Relaxed structures: ErPtSb

Films of ErPtSb with (110) faces were cut to different thicknesses. Each has the bulk's composition, and bare surfaces. The in-plane lattice was held at the bulk's, and all atoms relaxed.

ErPtSb (F-43m), spin-polarized, relaxed in PBEsol+U (VASP):
{"group": "F-43m", "cell": {"a": 6.494}, "sites": [["Er", "4a", 0, 0, 0], ["Pt", "4c", 0.25, 0.25, 0.25], ["Sb", "4b", 0, 0, 0.5]]}

The (110) surface of ErPtSb (F-43m), 4.6 Å film, spin-polarized, relaxed in PBEsol (our DFT code):
6
Lattice="6.5215 0 0 0 4.6114 0 0 0 15.3057" pbc="T T F"
Er 3.252 2.306 6.39
Sb 6.458 2.306 6.522
Pt 4.963 0 6.753
Pt 1.703 2.306 8.553
Sb 3.197 0 8.783
Er 6.513 0 8.916

The (110) surface of ErPtSb (F-43m), 4.6 Å film, spin-polarized, relaxed in r2SCAN (our DFT code):
6
Lattice="6.5455 0 0 0 4.6284 0 0 0 15.3057" pbc="T T F"
Sb 6.526 2.314 6.417
Er 3.263 2.314 6.499
Pt 4.938 0 6.717
Pt 1.666 2.314 8.588
Er 6.536 0 8.806
Sb 3.253 0 8.889
